Relaxed structures: K2AuAgO4

In K2AuAgO4, one Ag atom in 4 was replaced by Cu or Hg. All runs used one cell of 32 atoms, in which the atoms and the lattice relaxed.

K2AuAgO4 (Pm), relaxed in HSE06:
{"group": "Pm", "cell": {"a": 4.368, "b": 5.921, "c": 6.414, "beta": 109.88}, "sites": [["Ag", "1a", 0.7122, 0, 0.4245], ["Au", "1b", 0.7073, 0.5, 0.4145], ["K", "1a", 0.0031, 0, 0.0063], ["K", "1b", 0.4153, 0.5, 0.8306], ["O", "2c", 0.5996, 0.2432, 0.1996], ["O", "2c", 0.82, 0.2537, 0.6396]]}

K2AuAgO4 (started in Pm), relaxed in PBEsol:
{"group": "Amm2", "cell": {"a": 5.94, "b": 4.294, "c": 11.905}, "sites": [["Ag", "2a", 0, 0, 0.7127], ["Au", "2b", 0.5, 0, 0.7068], ["K", "2a", 0, 0, 0.0037], ["K", "2b", 0.5, 0, 0.4148], ["O", "4c", 0.2425, 0, 0.5977], ["O", "4c", 0.2544, 0, 0.8219]]}

K2AuAgO4 (started in Pm), relaxed in r2SCAN:
{"group": "Amm2", "cell": {"a": 5.957, "b": 4.199, "c": 12.067}, "sites": [["Ag", "2a", 0, 0, 0.7126], ["Au", "2b", 0.5, 0, 0.7068], ["K", "2a", 0, 0, 0.0017], ["K", "2b", 0.5, 0, 0.4169], ["O", "4c", 0.2428, 0, 0.5987], ["O", "4c", 0.2544, 0, 0.8209]]}

K2AuAgO4 (started in Pm), relaxed in r2SCAN+D3(BJ)-ATM (doubtful: it relaxed to a cell whose proportions differ from the given one's by over 8%):
{"group": "Amm2", "cell": {"a": 5.953, "b": 4.059, "c": 12.096}, "sites": [["Ag", "2a", 0, 0, 0.7126], ["Au", "2b", 0.5, 0, 0.7068], ["K", "2a", 0, 0, 0.9993], ["K", "2b", 0.5, 0, 0.4193], ["O", "4c", 0.2428, 0, 0.599], ["O", "4c", 0.2544, 0, 0.8205]]}

K2AuAgO4 (Pm), relaxed in PBE0:
{"group": "Pm", "cell": {"a": 4.361, "b": 5.92, "c": 6.412, "beta": 109.87}, "sites": [["Ag", "1a", 0.7122, 0, 0.4245], ["Au", "1b", 0.7073, 0.5, 0.4145], ["K", "1a", 0.003, 0, 0.0059], ["K", "1b", 0.4155, 0.5, 0.831], ["O", "2c", 0.5997, 0.2432, 0.1996], ["O", "2c", 0.8199, 0.2537, 0.6396]]}

Cu substituting for Ag in K2AuAgO4 (Pm), 1 in 4, relaxed in HSE06:
32
Lattice="-5.8656 2.1961 5.9996 -5.8656 -2.1961 -5.9996 0 -6.5891 5.9998" pbc="T T T"
O -7.215 -2.2 -3.752
O -4.516 -2.2 -3.752
Cu -5.866 -2.196 -2.521
O -7.173 -2.193 -1.247
O -4.558 -2.193 -1.247
K -5.866 -4.392 -0.075
K -8.775 -2.195 1.009
K -2.957 -2.195 1.009
O -10.243 -4.395 2.144
O -7.354 -4.374 2.142
O -4.377 -4.374 2.142
O -1.488 -4.395 2.144
O -7.388 -0.007 2.162
O -4.343 -0.007 2.162
Ag -5.866 -4.381 3.449
Ag -5.866 0.001 3.445
Au -8.798 -4.39 3.51
Au -2.933 -4.39 3.51
Au -8.863 -0.003 3.518
Au -2.868 -0.003 3.518
O -10.304 -4.409 4.815
O -7.292 -4.387 4.814
O -4.439 -4.387 4.814
O -1.427 -4.409 4.815
O -7.315 0.004 4.794
O -4.416 0.004 4.794
K -5.866 -6.589 5.944
K -5.866 -2.184 5.943
K -5.866 2.18 5.967
K -8.808 -4.396 7.038
K -2.923 -4.396 7.038
Ag -5.866 -2.209 9.45

Cu substituting for Ag in K2AuAgO4 (Pm), 1 in 4, relaxed in PBEsol:
32
Lattice="-5.8867 2.1641 5.9188 -5.8867 -2.1641 -5.9188 0 -6.4905 5.9181" pbc="T T T"
O -7.243 -2.174 -3.722
O -4.531 -2.174 -3.722
Cu -5.887 -2.165 -2.489
O -7.195 -2.158 -1.205
O -4.579 -2.158 -1.205
K -5.887 -4.33 -0.086
K -8.808 -2.159 1.002
K -2.966 -2.159 1.002
O -10.275 -4.331 2.086
O -7.384 -4.304 2.085
O -4.389 -4.304 2.085
O -1.499 -4.331 2.086
O -7.418 -0.006 2.11
O -4.355 -0.006 2.11
Ag -5.887 -4.312 3.395
Ag -5.887 0.003 3.393
Au -8.83 -4.325 3.466
Au -2.944 -4.325 3.466
Au -8.894 -0.002 3.478
Au -2.88 -0.002 3.478
O -10.345 -4.35 4.774
O -7.314 -4.32 4.774
O -4.459 -4.32 4.774
O -1.428 -4.35 4.774
O -7.336 0.009 4.754
O -4.437 0.009 4.754
K -5.887 -6.485 5.857
K -5.887 -2.15 5.854
K -5.887 2.148 5.878
K -8.842 -4.332 6.949
K -2.931 -4.332 6.949
Ag -5.887 -2.18 9.314

Cu substituting for Ag in K2AuAgO4 (Pm), 1 in 4, relaxed in r2SCAN:
32
Lattice="-5.9002 2.1189 5.9968 -5.9002 -2.1189 -5.9968 0 -6.3565 5.9967" pbc="T T T"
O -7.255 -2.127 -3.758
O -4.546 -2.127 -3.758
Cu -5.9 -2.12 -2.522
O -7.208 -2.115 -1.236
O -4.592 -2.115 -1.236
K -5.9 -4.245 -0.06
K -8.831 -2.112 0.99
K -2.969 -2.112 0.99
O -10.297 -4.241 2.126
O -7.4 -4.216 2.127
O -4.4 -4.216 2.127
O -1.503 -4.241 2.126
O -7.436 -0.005 2.148
O -4.365 -0.005 2.148
Ag -5.9 -4.224 3.444
Ag -5.9 0.002 3.438
Au -8.85 -4.234 3.512
Au -2.95 -4.234 3.512
Au -8.916 -0.003 3.522
Au -2.884 -0.003 3.522
O -10.368 -4.258 4.825
O -1.432 -4.258 4.825
O -7.334 -4.229 4.828
O -4.467 -4.229 4.828
O -7.355 0.006 4.804
O -4.445 0.006 4.804
K -5.9 -6.348 5.961
K -5.9 -2.106 5.953
K -5.9 2.102 5.974
K -8.869 -4.246 7.022
K -2.931 -4.246 7.022
Ag -5.9 -2.134 9.437

Cu substituting for Ag in K2AuAgO4 (Pm), 1 in 4, relaxed in r2SCAN+D3(BJ)-ATM:
32
Lattice="-5.8958 2.0497 6.0132 -5.8958 -2.0497 -6.0132 0 -6.1474 6.0125" pbc="T T T"
O -7.25 -2.06 -3.766
O -4.541 -2.06 -3.766
Cu -5.896 -2.052 -2.531
O -7.203 -2.046 -1.245
O -4.589 -2.046 -1.245
K -5.896 -4.108 -0.029
K -8.829 -2.038 0.964
K -2.963 -2.038 0.964
O -10.289 -4.1 2.135
O -7.394 -4.076 2.138
O -4.397 -4.076 2.138
O -1.502 -4.1 2.135
O -7.429 -0.005 2.159
O -4.362 -0.005 2.159
Ag -5.896 0.003 3.448
Au -8.843 -4.094 3.522
Ag -5.896 -4.084 3.454
Au -2.948 -4.094 3.522
Au -8.91 -0.004 3.532
Au -2.882 -0.004 3.532
O -10.361 -4.119 4.832
O -7.329 -4.09 4.837
O -4.463 -4.09 4.837
O -1.43 -4.119 4.832
O -7.349 0.007 4.812
O -4.442 0.007 4.812
K -5.896 -6.137 6.008
K -5.896 -2.035 5.997
K -5.896 2.032 6.015
K -8.866 -4.11 7.013
K -2.925 -4.11 7.013
Ag -5.896 -2.062 9.461

Cu substituting for Ag in K2AuAgO4 (Pm), 1 in 4, relaxed in PBE0:
32
Lattice="-5.8646 2.193 5.9994 -5.8646 -2.193 -5.9994 0 -6.578 5.9989" pbc="T T T"
O -7.213 -2.2 -3.752
O -4.516 -2.2 -3.752
Cu -5.865 -2.194 -2.521
O -7.172 -2.189 -1.247
O -4.557 -2.189 -1.247
K -5.865 -4.385 -0.074
K -8.773 -2.191 1.006
K -2.956 -2.191 1.006
O -10.241 -4.388 2.144
O -7.352 -4.366 2.142
O -4.377 -4.366 2.142
O -1.488 -4.388 2.144
O -7.387 -0.007 2.162
O -4.343 -0.007 2.162
Ag -5.865 -4.373 3.448
Ag -5.865 0.001 3.445
Au -8.797 -4.383 3.509
Au -2.933 -4.383 3.509
Au -8.862 -0.002 3.518
Au -2.868 -0.002 3.518
O -10.303 -4.402 4.814
O -7.29 -4.38 4.813
O -4.439 -4.38 4.813
O -1.426 -4.402 4.814
O -7.313 0.006 4.794
O -4.416 0.006 4.794
K -5.865 -6.577 5.946
K -5.865 -2.18 5.944
K -5.865 2.178 5.969
K -8.807 -4.388 7.034
K -2.923 -4.388 7.034
Ag -5.865 -2.204 9.449

Hg substituting for Ag in K2AuAgO4 (Pm), 1 in 4, spin-polarized, relaxed in HSE06:
32
Lattice="-5.9791 2.1733 6.0547 -5.9791 -2.1733 -6.0547 0 -6.5195 6.0545" pbc="T T T"
Hg -5.979 -2.171 -2.623
O -7.532 -2.176 -1.198
O -4.426 -2.176 -1.198
K -5.979 -4.356 -0.001
K -8.978 -2.179 1.03
K -2.98 -2.179 1.03
O -10.308 0.011 2.129
O -1.65 0.011 2.129
O -7.497 -4.366 2.201
O -4.461 -4.366 2.201
O -10.442 -4.341 2.201
O -1.516 -4.341 2.201
O -7.46 0.005 2.186
O -4.498 0.005 2.186
Ag -5.979 -4.357 3.489
Au -8.969 -4.35 3.549
Au -2.989 -4.35 3.549
Au -8.911 0.004 3.542
Ag -5.979 -0.001 3.498
Au -3.047 0.004 3.542
O -7.433 -4.355 4.835
O -4.525 -4.355 4.835
O -10.503 -4.333 4.837
O -1.455 -4.333 4.837
O -7.414 -0.003 4.861
O -4.544 -0.003 4.861
K -5.979 -6.52 6.042
K -5.979 -2.173 6.031
K -8.943 -4.341 7.062
K -3.015 -4.341 7.062
Ag -5.979 -2.164 9.544
K -5.979 -4.339 12.061

Hg substituting for Ag in K2AuAgO4 (Pm), 1 in 4, spin-polarized, relaxed in PBEsol:
32
Lattice="-5.9993 2.134 5.9761 -5.9993 -2.134 -5.9761 0 -6.4014 5.9759" pbc="T T T"
Hg -5.999 -2.129 -2.6
O -7.552 -2.137 -1.161
O -4.447 -2.137 -1.161
K -5.999 -4.266 -0.008
K -9.006 -2.143 1.024
K -2.993 -2.143 1.024
O -7.526 -4.291 2.148
O -4.473 -4.291 2.148
O -10.338 0.013 2.077
O -7.491 0.005 2.131
O -4.507 0.005 2.131
O -1.661 0.013 2.077
O -10.475 -4.259 2.15
O -1.524 -4.259 2.15
Ag -5.999 -4.283 3.437
Ag -5.999 -0.002 3.448
Au -8.999 -4.271 3.51
Au -2.999 -4.271 3.51
Au -8.943 0.004 3.502
Au -3.056 0.004 3.502
O -7.453 -4.279 4.796
O -4.545 -4.279 4.796
O -10.543 -4.249 4.8
O -1.456 -4.249 4.8
O -7.437 -0.005 4.825
O -4.561 -0.005 4.825
K -5.999 -2.136 5.948
K -5.999 -6.407 5.957
K -8.971 -4.259 6.973
K -3.027 -4.259 6.973
Ag -5.999 -2.12 9.417
K -5.999 -4.263 11.9

Hg substituting for Ag in K2AuAgO4 (Pm), 1 in 4, spin-polarized, relaxed in r2SCAN:
32
Lattice="-6.0171 2.0845 6.0561 -6.0171 -2.0845 -6.0561 0 -6.254 6.0564" pbc="T T T"
Hg -6.017 -2.08 -2.633
O -7.576 -2.087 -1.188
O -4.458 -2.087 -1.188
K -6.017 -4.166 0.013
K -6.017 -0.01 0
K -9.03 -2.096 1.012
K -3.005 -2.096 1.012
O -10.369 0.014 2.119
O -1.665 0.014 2.119
O -10.506 -4.162 2.192
O -7.549 -4.193 2.188
O -4.485 -4.193 2.188
O -1.528 -4.162 2.192
O -7.513 0.005 2.172
O -4.521 0.005 2.172
Ag -6.017 -4.184 3.484
Au -8.969 0.004 3.548
Ag -6.017 -0.002 3.495
Au -3.065 0.004 3.548
Au -9.026 -4.173 3.556
Au -3.008 -4.173 3.556
O -7.476 -4.181 4.848
O -4.558 -4.181 4.848
O -10.572 -4.151 4.854
O -1.462 -4.151 4.854
O -7.46 -0.006 4.876
O -4.574 -0.006 4.876
K -6.017 -2.089 6.053
K -8.994 -4.158 7.041
K -3.04 -4.158 7.041
Ag -6.017 -2.073 9.546
K -6.017 -4.16 12.091

Hg substituting for Ag in K2AuAgO4 (Pm), 1 in 4, spin-polarized, relaxed in r2SCAN+D3(BJ)-ATM (doubtful: it relaxed to a cell whose proportions differ from the given one's by over 8%):
32
Lattice="-6.0124 2.0156 6.0695 -6.0124 -2.0156 -6.0695 0 -6.0465 6.0695" pbc="T T T"
Hg -6.012 -2.008 -2.639
O -7.569 -2.016 -1.194
O -4.456 -2.016 -1.194
K -6.012 -8.053 0.01
K -6.012 -4.02 0.036
K -6.012 -0.014 0.024
K -9.021 -2.03 0.986
K -3.004 -2.03 0.986
O -10.362 0.016 2.129
O -1.662 0.016 2.129
O -7.543 -4.056 2.196
O -4.481 -4.056 2.196
O -10.498 -4.023 2.201
O -1.526 -4.023 2.201
O -7.507 0.003 2.182
O -4.518 0.003 2.182
Ag -6.012 -4.047 3.489
Ag -6.012 -0.003 3.503
Au -9.019 -4.036 3.564
Au -3.006 -4.036 3.564
Au -8.962 0.005 3.557
Au -3.062 0.005 3.557
O -10.563 -4.012 4.861
O -7.469 -4.044 4.854
O -4.556 -4.044 4.854
O -1.461 -4.012 4.861
O -7.454 -0.006 4.884
O -4.57 -0.006 4.884
K -6.012 -2.024 6.093
K -8.986 -4.017 7.026
K -3.039 -4.017 7.026
Ag -6.012 -2.004 9.568

Hg substituting for Ag in K2AuAgO4 (Pm), 1 in 4, spin-polarized, relaxed in PBE0:
32
Lattice="-5.9797 2.1698 6.0536 -5.9797 -2.1698 -6.0536 0 -6.5076 6.0531" pbc="T T T"
Hg -5.98 -2.166 -2.624
O -7.532 -2.173 -1.197
O -4.427 -2.173 -1.197
K -5.98 -4.344 0
K -8.979 -2.175 1.026
K -2.98 -2.175 1.026
O -10.309 0.011 2.128
O -1.651 0.011 2.128
O -7.497 -4.36 2.2
O -4.462 -4.36 2.2
O -10.443 -4.333 2.201
O -1.516 -4.333 2.201
O -7.46 0.006 2.186
O -4.5 0.006 2.186
Ag -5.98 -4.351 3.488
Au -8.97 -4.341 3.548
Au -2.99 -4.341 3.548
Au -8.912 0.003 3.541
Ag -5.98 -0.001 3.498
Au -3.047 0.003 3.541
O -10.505 -4.322 4.836
O -7.433 -4.346 4.834
O -4.526 -4.346 4.834
O -1.454 -4.322 4.836
O -7.414 -0.005 4.86
O -4.546 -0.005 4.86
K -5.98 -6.509 6.043
K -5.98 -2.17 6.032
K -8.944 -4.333 7.057
K -3.015 -4.333 7.057
Ag -5.98 -2.158 9.542
K -5.98 -4.332 12.062
